Relaxed structures: Co3S4

In Co3S4, one Co atom in 12 (6-fold site) was replaced by Mg, Al or Fe. All runs used one cell of 28 atoms, in which the atoms and the lattice relaxed.

Co3S4 (I41/amd), relaxed in r2SCAN (VASP):
{"group": "I4_1/amd", "origin": 2, "cell": {"a": 6.54, "c": 9.258}, "sites": [["Co", "4a", 0, 0.25, 0.875], ["Co", "8d", 0, 0, 0.5], ["S", "16h", 0, 0.0144, 0.2575]]}

Mg substituting for Co (6-fold site) in Co3S4 (I41/amd), 1 in 12, relaxed in r2SCAN (VASP):
{"group": "P2/m", "cell": {"a": 6.664, "b": 6.603, "c": 9.286, "beta": 90.6}, "sites": [["Co", "1a", 0, 0, 0], ["Co", "1f", 0, 0.5, 0.5], ["Co", "1h", 0.5, 0.5, 0.5], ["Co", "2m", 0.2487, 0, 0.6257], ["Co", "2n", 0.2502, 0.5, 0.8728], ["Co", "4o", 0.2461, 0.2522, 0.2532], ["Mg", "1d", 0.5, 0, 0], ["S", "2m", 0.0179, 0, 0.2469], ["S", "2m", 0.4737, 0, 0.2667], ["S", "2n", 0.0147, 0.5, 0.2608], ["S", "2n", 0.4831, 0.5, 0.2599], ["S", "4o", 0.2306, 0.2485, 0.0118], ["S", "4o", 0.2471, 0.2698, 0.4965]]}

Mg substituting for Co (6-fold site) in Co3S4 (I41/amd), 1 in 12, relaxed in PBEsol (VASP):
{"group": "P2/m", "cell": {"a": 6.566, "b": 6.532, "c": 9.218, "beta": 90.54}, "sites": [["Co", "1a", 0, 0, 0], ["Co", "1f", 0, 0.5, 0.5], ["Co", "1h", 0.5, 0.5, 0.5], ["Co", "2m", 0.2464, 0, 0.6239], ["Co", "2n", 0.2504, 0.5, 0.8719], ["Co", "4o", 0.2473, 0.2534, 0.2525], ["Mg", "1d", 0.5, 0, 0], ["S", "2m", 0.0169, 0, 0.2461], ["S", "2m", 0.4746, 0, 0.2673], ["S", "2n", 0.0133, 0.5, 0.2614], ["S", "2n", 0.4854, 0.5, 0.26], ["S", "4o", 0.2285, 0.251, 0.0126], ["S", "4o", 0.2473, 0.2686, 0.4955]]}

Al substituting for Co (6-fold site) in Co3S4 (I41/amd), 1 in 12, relaxed in r2SCAN (VASP):
{"group": "P2/m", "cell": {"a": 6.62, "b": 6.593, "c": 9.269, "beta": 90.19}, "sites": [["Al", "1d", 0.5, 0, 0], ["Co", "1a", 0, 0, 0], ["Co", "1f", 0, 0.5, 0.5], ["Co", "1h", 0.5, 0.5, 0.5], ["Co", "2m", 0.247, 0, 0.6249], ["Co", "2n", 0.2518, 0.5, 0.8711], ["Co", "4o", 0.2475, 0.2525, 0.2529], ["S", "2m", 0.018, 0, 0.2462], ["S", "2m", 0.4787, 0, 0.2554], ["S", "2n", 0.0148, 0.5, 0.2594], ["S", "2n", 0.4836, 0.5, 0.2593], ["S", "4o", 0.2396, 0.2413, 0.0094], ["S", "4o", 0.248, 0.2681, 0.4956]]}

Al substituting for Co (6-fold site) in Co3S4 (I41/amd), 1 in 12, relaxed in PBEsol (VASP):
{"group": "P2/m", "cell": {"a": 6.539, "b": 6.515, "c": 9.19, "beta": 90.09}, "sites": [["Al", "1d", 0.5, 0, 0], ["Co", "1a", 0, 0, 0], ["Co", "1f", 0, 0.5, 0.5], ["Co", "1h", 0.5, 0.5, 0.5], ["Co", "2m", 0.2462, 0, 0.6247], ["Co", "2n", 0.2513, 0.5, 0.8707], ["Co", "4o", 0.2478, 0.2546, 0.2535], ["S", "2m", 0.0179, 0, 0.2456], ["S", "2m", 0.4785, 0, 0.2567], ["S", "2n", 0.0128, 0.5, 0.2598], ["S", "2n", 0.4859, 0.5, 0.2596], ["S", "4o", 0.2378, 0.2437, 0.0103], ["S", "4o", 0.248, 0.2669, 0.4957]]}

Fe substituting for Co (6-fold site) in Co3S4 (I41/amd), 1 in 12, spin-polarized, relaxed in r2SCAN (VASP):
{"group": "P2/m", "cell": {"a": 6.705, "b": 6.698, "c": 9.463, "beta": 90.02}, "sites": [["Co", "1b", 0, 0.5, 0], ["Co", "1c", 0, 0, 0.5], ["Co", "1e", 0.5, 0.5, 0], ["Co", "2m", 0.2474, 0, 0.8758], ["Co", "2n", 0.2508, 0.5, 0.6287], ["Co", "4o", 0.2497, 0.2497, 0.2498], ["Fe", "1g", 0.5, 0, 0.5], ["S", "2m", 0.0246, 0, 0.2618], ["S", "2m", 0.4767, 0, 0.2578], ["S", "2n", 0.0257, 0.5, 0.2383], ["S", "2n", 0.4743, 0.5, 0.2372], ["S", "4o", 0.2453, 0.2309, 0.4885], ["S", "4o", 0.2499, 0.2745, 0.012]]}

Fe substituting for Co (6-fold site) in Co3S4 (I41/amd), 1 in 12, spin-polarized, relaxed in PBEsol (VASP):
{"group": "P2/m", "cell": {"a": 6.447, "b": 6.492, "c": 9.153, "beta": 90.42}, "sites": [["Co", "1d", 0.5, 0, 0], ["Co", "1f", 0, 0.5, 0.5], ["Co", "1h", 0.5, 0.5, 0.5], ["Co", "2m", 0.2529, 0, 0.6226], ["Co", "2n", 0.2541, 0.5, 0.8746], ["Co", "4o", 0.2463, 0.2473, 0.2485], ["Fe", "1a", 0, 0, 0], ["S", "2m", 0.0079, 0, 0.2436], ["S", "2m", 0.4846, 0, 0.2424], ["S", "2n", 0.0123, 0.5, 0.2567], ["S", "2n", 0.4822, 0.5, 0.2576], ["S", "4o", 0.2494, 0.2369, 0.0055], ["S", "4o", 0.2499, 0.264, 0.4917]]}
